Relaxed structures: TiNb2Si6

In TiNb2Si6, one Si atom in 24 (next to 4 Nb, 9 Si and 1 Ti) was replaced by Al, As or In. All runs used one cell of 36 atoms, in which the atoms and the lattice relaxed.

TiNb2Si6 (C222), relaxed in HSE06:
{"group": "C222", "cell": {"a": 4.748, "b": 8.266, "c": 6.54}, "sites": [["Nb", "4k", 0.25, 0.25, 0.667], ["Si", "4g", 0, 0.3452, 0], ["Si", "8l", 0.2443, 0.42, 0.3317], ["Ti", "2a", 0, 0, 0]]}

Al substituting for Si (next to 4 Nb, 9 Si and 1 Ti) in TiNb2Si6 (C222), 1 in 24, relaxed in r2SCAN:
36
Lattice="-4.7679 0.0015 -6.5887 4.7647 0 -6.5863 -4.765 -8.2911 -0.0002" pbc="T T T"
Si -3.548 -7.626 -10.995
Si -3.61 -4.811 -10.991
Si -1.156 -3.49 -10.991
Si -1.222 -0.654 -10.997
Si -6.003 -7.631 -8.784
Si -1.221 -7.624 -8.766
Nb -3.588 -6.225 -8.777
Si -5.931 -4.809 -8.77
Si -1.165 -4.808 -8.755
Si -3.607 -3.491 -8.764
Si 1.153 -3.487 -8.763
Nb -1.194 -2.072 -8.792
Si 1.244 -0.669 -8.8
Ti -4.745 -8.262 -6.649
Ti -0.001 -8.281 -6.589
Si -7.138 -7.023 -6.572
Si -2.377 -7.006 -6.59
Si -4.769 -5.427 -6.586
Si 0.002 -5.418 -6.587
Ti -2.379 -4.145 -6.581
Ti 2.381 -4.134 -6.584
Si -4.76 -2.86 -6.585
Si -0.015 -2.819 -6.572
Si -2.394 -1.291 -6.603
Si 2.38 -1.277 -6.583
Si -3.578 -7.645 -4.417
Nb -5.954 -6.187 -4.385
Nb -1.193 -6.215 -4.393
Si -3.596 -4.812 -4.4
Si -1.162 -3.447 -4.394
Nb -3.598 -2.091 -4.397
Nb 1.235 -2.1 -4.388
Al -1.207 -0.67 -4.408
Nb -3.577 -6.224 -2.193
Si 1.193 -0.673 -2.194
Nb -1.195 -2.1 -2.145

Al substituting for Si (next to 4 Nb, 9 Si and 1 Ti) in TiNb2Si6 (C222), 1 in 24, relaxed in PBEsol:
36
Lattice="-4.7442 0.0021 -6.5739 4.7419 0.0003 -6.5723 -4.7415 -8.2465 0.0008" pbc="T T T"
Si -3.536 -7.58 -10.972
Si -3.585 -4.787 -10.967
Si -1.156 -3.466 -10.968
Si -1.209 -0.654 -10.974
Si -5.966 -7.586 -8.762
Nb -3.569 -6.19 -8.758
Nb -1.187 -2.06 -8.772
Si 1.229 -0.668 -8.777
Si -1.209 -7.579 -8.745
Si -5.908 -4.786 -8.748
Si -1.164 -4.785 -8.734
Si -3.583 -3.467 -8.742
Si 1.155 -3.464 -8.742
Ti -4.722 -8.219 -6.631
Ti -0.001 -8.237 -6.574
Si -7.103 -6.967 -6.559
Si -2.365 -6.952 -6.575
Si -4.744 -5.412 -6.57
Si 0.003 -5.404 -6.571
Ti -2.367 -4.122 -6.566
Ti 2.37 -4.113 -6.569
Si -4.737 -2.829 -6.57
Si -0.012 -2.793 -6.558
Si -2.383 -1.296 -6.588
Si 2.368 -1.284 -6.569
Si -3.562 -7.597 -4.409
Nb -5.926 -6.153 -4.374
Nb -1.186 -6.182 -4.382
Si -3.572 -4.789 -4.392
Si -1.162 -3.429 -4.384
Nb -3.58 -2.079 -4.387
Nb 1.229 -2.088 -4.377
Al -1.197 -0.668 -4.401
Nb -3.559 -6.19 -2.189
Si 1.183 -0.672 -2.187
Nb -1.189 -2.088 -2.143

Al substituting for Si (next to 4 Nb, 9 Si and 1 Ti) in TiNb2Si6 (C222), 1 in 24, relaxed in HSE06:
36
Lattice="-4.7564 0.0018 -6.5652 4.7509 0.0002 -6.5612 -4.7523 -8.2743 -0.0007" pbc="T T T"
Si -3.541 -7.609 -10.953
Si -1.216 -0.655 -10.956
Si -3.598 -4.805 -10.949
Si -1.156 -3.482 -10.949
Si -5.987 -7.615 -8.754
Nb -1.195 -2.069 -8.759
Si 1.233 -0.671 -8.767
Si -1.219 -7.606 -8.736
Nb -3.584 -6.215 -8.743
Si -5.921 -4.802 -8.739
Si -1.167 -4.8 -8.724
Si -3.597 -3.483 -8.733
Si 1.15 -3.479 -8.732
Ti -0.003 -8.259 -6.566
Ti -4.734 -8.237 -6.625
Si -7.121 -7.006 -6.55
Si -2.37 -6.992 -6.566
Si -4.757 -5.412 -6.562
Si 0.001 -5.403 -6.563
Ti -2.373 -4.131 -6.557
Ti 2.373 -4.119 -6.559
Si -4.748 -2.854 -6.561
Si -2.39 -1.282 -6.578
Si 2.372 -1.271 -6.559
Si -0.015 -2.815 -6.548
Si -3.57 -7.628 -4.401
Nb -5.936 -6.177 -4.37
Nb -1.188 -6.204 -4.377
Si -3.582 -4.806 -4.384
Si -1.161 -3.441 -4.375
Nb -3.587 -2.089 -4.382
Nb 1.235 -2.099 -4.372
Al -1.201 -0.672 -4.39
Nb -3.571 -6.214 -2.187
Si 1.187 -0.676 -2.186
Nb -1.194 -2.098 -2.135

As substituting for Si (next to 4 Nb, 9 Si and 1 Ti) in TiNb2Si6 (C222), 1 in 24, relaxed in r2SCAN:
36
Lattice="-4.771 -0.0002 -6.5741 4.7674 -0.0034 -6.5715 -4.7665 -8.2904 -0.0036" pbc="T T T"
Si -3.601 -7.599 -10.967
Si -3.598 -4.81 -10.967
Si -1.162 -3.489 -10.968
Si -1.224 -0.675 -10.967
Si -5.987 -7.63 -8.754
Nb -3.571 -6.217 -8.761
Si -1.159 -4.803 -8.758
Si -3.609 -3.482 -8.756
Si 1.167 -3.485 -8.757
Nb -1.19 -2.078 -8.763
Si -3.542 -0.654 -8.765
Si -1.224 -7.585 -8.696
Si -5.931 -4.819 -8.747
Si 1.212 -0.666 -8.743
Si -7.16 -6.997 -6.582
Si -2.383 -6.992 -6.569
Si -4.767 -5.434 -6.57
Si 0.001 -5.436 -6.571
Ti -7.152 -4.148 -6.575
Ti -2.386 -4.142 -6.575
Si -4.778 -2.869 -6.575
Si 0.012 -2.884 -6.583
Si -2.44 -1.312 -6.636
Si 2.384 -1.291 -6.575
Ti -4.769 -0.006 -6.571
Ti 0.001 -0.005 -6.563
Si -3.488 -7.603 -4.398
Nb -5.96 -6.223 -4.386
Nb -1.188 -6.221 -4.384
Si -3.614 -4.804 -4.394
Si -1.153 -3.54 -4.387
Nb -3.572 -2.07 -4.39
Nb 1.186 -2.073 -4.387
As -1.223 -0.67 -4.407
Nb -3.576 -6.217 -2.186
Nb -1.192 -2.073 -2.197

As substituting for Si (next to 4 Nb, 9 Si and 1 Ti) in TiNb2Si6 (C222), 1 in 24, relaxed in PBEsol:
36
Lattice="-4.746 -0.0004 -6.5612 4.743 -0.0028 -6.559 -4.7424 -8.2435 -0.0031" pbc="T T T"
Si -3.583 -7.555 -10.948
Si -3.574 -4.786 -10.947
Si -1.162 -3.465 -10.949
Si -1.212 -0.674 -10.948
Si -5.95 -7.583 -8.734
Si -1.211 -7.542 -8.681
Nb -3.553 -6.182 -8.745
Si -5.906 -4.794 -8.728
Si -1.158 -4.778 -8.738
Si -3.584 -3.459 -8.736
Si 1.167 -3.461 -8.738
Nb -1.183 -2.065 -8.747
Si -3.53 -0.653 -8.745
Si 1.202 -0.665 -8.725
Si -7.122 -6.945 -6.567
Si -2.372 -6.94 -6.556
Si -4.742 -5.417 -6.558
Si 0.001 -5.418 -6.558
Ti -7.116 -4.125 -6.563
Ti -2.374 -4.119 -6.562
Si 0.01 -2.852 -6.57
Si -4.754 -2.839 -6.562
Si -2.423 -1.318 -6.618
Si 2.372 -1.297 -6.562
Ti -4.743 -0.006 -6.558
Ti 0 -0.005 -6.55
Si -3.482 -7.558 -4.391
Nb -5.929 -6.189 -4.376
Nb -1.183 -6.185 -4.374
Si -3.589 -4.781 -4.387
Si -1.154 -3.512 -4.382
Nb -3.553 -2.058 -4.38
Nb 1.18 -2.06 -4.378
As -1.212 -0.668 -4.399
Nb -3.558 -6.182 -2.183
Nb -1.185 -2.06 -2.195

As substituting for Si (next to 4 Nb, 9 Si and 1 Ti) in TiNb2Si6 (C222), 1 in 24, relaxed in HSE06:
36
Lattice="-4.7567 -0.001 -6.5467 4.7532 -0.003 -6.5441 -4.7532 -8.2761 -0.0038" pbc="T T T"
Si -3.59 -7.588 -10.919
Si -3.586 -4.803 -10.919
Si -1.162 -3.482 -10.92
Si -1.219 -0.676 -10.918
Si -5.967 -7.616 -8.721
Si -1.218 -7.575 -8.666
Nb -3.56 -6.207 -8.725
Si -5.916 -4.812 -8.714
Si -1.158 -4.796 -8.724
Si -3.597 -3.475 -8.722
Si 1.166 -3.477 -8.723
Nb -1.187 -2.074 -8.725
Si -3.536 -0.654 -8.731
Si 1.208 -0.665 -8.71
Si -7.138 -6.99 -6.553
Si 0.01 -2.879 -6.555
Si -2.429 -1.307 -6.605
Si -2.378 -6.983 -6.542
Si -4.752 -5.423 -6.543
Si 0.001 -5.424 -6.543
Ti -7.131 -4.142 -6.548
Ti -2.38 -4.135 -6.548
Si -4.764 -2.867 -6.547
Si 2.377 -1.286 -6.548
Ti -4.754 -0.006 -6.543
Ti 0.001 -0.007 -6.534
Si -3.485 -7.59 -4.377
Nb -5.943 -6.214 -4.369
Nb -1.186 -6.209 -4.368
Si -3.601 -4.798 -4.373
Si -1.153 -3.528 -4.367
Nb -3.561 -2.066 -4.372
Nb 1.18 -2.067 -4.371
As -1.22 -0.669 -4.384
Nb -3.565 -6.206 -2.175
Nb -1.188 -2.069 -2.189

In substituting for Si (next to 4 Nb, 9 Si and 1 Ti) in TiNb2Si6 (C222), 1 in 24, relaxed in r2SCAN:
36
Lattice="-4.793 0.007 -6.6146 4.7859 0.0013 -6.6094 -4.7845 -8.3271 0.0027" pbc="T T T"
Si -3.619 -7.621 -11.035
Si -3.621 -4.83 -11.025
Si -1.156 -3.505 -11.026
Si -1.228 -0.657 -11.039
Si -6.042 -7.659 -8.823
Nb -3.61 -6.25 -8.799
Si -5.961 -4.837 -8.79
Si -1.168 -4.813 -8.78
Si -3.627 -3.503 -8.79
Si 1.157 -3.501 -8.79
Nb -1.197 -2.075 -8.827
Si 1.25 -0.675 -8.841
Si -1.229 -7.6 -8.745
Ti -4.745 -8.265 -6.716
Si -2.474 -1.317 -6.695
Ti -0.002 -8.315 -6.612
Si -7.178 -7.046 -6.598
Si -2.378 -7.021 -6.609
Si -4.791 -5.444 -6.602
Si 0.004 -5.432 -6.608
Ti -2.39 -4.158 -6.6
Ti 2.393 -4.144 -6.601
Si -4.785 -2.882 -6.601
Si -0.009 -2.84 -6.596
Si 2.386 -1.276 -6.604
Si -3.539 -7.65 -4.445
Nb -5.982 -6.18 -4.396
Nb -1.195 -6.239 -4.406
Si -3.618 -4.828 -4.41
Si -1.156 -3.515 -4.388
Nb -3.637 -2.114 -4.415
Nb 1.275 -2.133 -4.401
In -1.189 -0.684 -4.446
Nb -3.597 -6.251 -2.199
Si 1.193 -0.672 -2.22
Nb -1.204 -2.136 -2.114

In substituting for Si (next to 4 Nb, 9 Si and 1 Ti) in TiNb2Si6 (C222), 1 in 24, relaxed in PBEsol:
36
Lattice="-4.7668 0.007 -6.5997 4.7616 0.0017 -6.596 -4.7597 -8.28 0.0036" pbc="T T T"
Si -3.599 -7.577 -11.012
Si -3.595 -4.803 -11.001
Si -1.156 -3.48 -11.003
Si -1.214 -0.658 -11.017
Si -6.002 -7.613 -8.802
Nb -3.589 -6.213 -8.782
Si -5.935 -4.813 -8.768
Si -1.167 -4.789 -8.761
Si -3.601 -3.478 -8.769
Si 1.16 -3.477 -8.77
Nb -1.189 -2.063 -8.807
Si 1.235 -0.673 -8.819
Si -1.216 -7.558 -8.727
Ti -4.721 -8.222 -6.697
Si -2.456 -1.322 -6.676
Ti -0.001 -8.269 -6.597
Si -7.139 -6.989 -6.585
Si -2.367 -6.966 -6.594
Si -4.764 -5.429 -6.587
Si 0.006 -5.417 -6.593
Ti -2.377 -4.135 -6.586
Ti 2.381 -4.124 -6.587
Si -4.762 -2.851 -6.585
Si -0.008 -2.812 -6.582
Si 2.372 -1.282 -6.59
Si -3.525 -7.602 -4.435
Nb -1.188 -6.204 -4.396
Nb -5.952 -6.146 -4.385
Si -3.593 -4.803 -4.402
Si -1.156 -3.493 -4.381
Nb -3.616 -2.1 -4.404
Nb 1.267 -2.119 -4.391
In -1.181 -0.68 -4.436
Nb -3.576 -6.214 -2.194
Si 1.183 -0.67 -2.213
Nb -1.197 -2.121 -2.114

In substituting for Si (next to 4 Nb, 9 Si and 1 Ti) in TiNb2Si6 (C222), 1 in 24, relaxed in HSE06:
36
Lattice="-4.7814 0.0067 -6.5893 4.7712 0.0018 -6.5819 -4.7721 -8.3118 0.0017" pbc="T T T"
Si -3.61 -7.608 -10.99
Si -3.61 -4.823 -10.98
Si -1.157 -3.499 -10.98
Si -1.223 -0.66 -10.995
Si -6.026 -7.645 -8.792
Nb -3.607 -6.242 -8.763
Si -5.952 -4.831 -8.757
Si -3.618 -3.496 -8.757
Si 1.153 -3.494 -8.757
Nb -1.199 -2.073 -8.791
Si 1.238 -0.678 -8.805
Si -1.227 -7.587 -8.715
Si -1.171 -4.806 -8.745
Ti -4.732 -8.239 -6.692
Si -2.467 -1.308 -6.666
Ti -0.004 -8.292 -6.588
Si -7.161 -7.033 -6.574
Si -2.372 -7.009 -6.583
Si -4.78 -5.429 -6.576
Si 0.003 -5.418 -6.582
Ti -2.385 -4.145 -6.573
Ti 2.385 -4.126 -6.574
Si -4.775 -2.877 -6.576
Si -0.013 -2.834 -6.569
Si 2.377 -1.271 -6.578
Si -3.534 -7.635 -4.426
Nb -5.963 -6.171 -4.378
Nb -1.19 -6.229 -4.389
Si -3.605 -4.823 -4.392
Si -1.157 -3.507 -4.369
Nb -3.625 -2.113 -4.398
Nb 1.273 -2.132 -4.383
In -1.185 -0.686 -4.427
Nb -3.591 -6.243 -2.192
Si 1.185 -0.675 -2.211
Nb -1.204 -2.136 -2.104
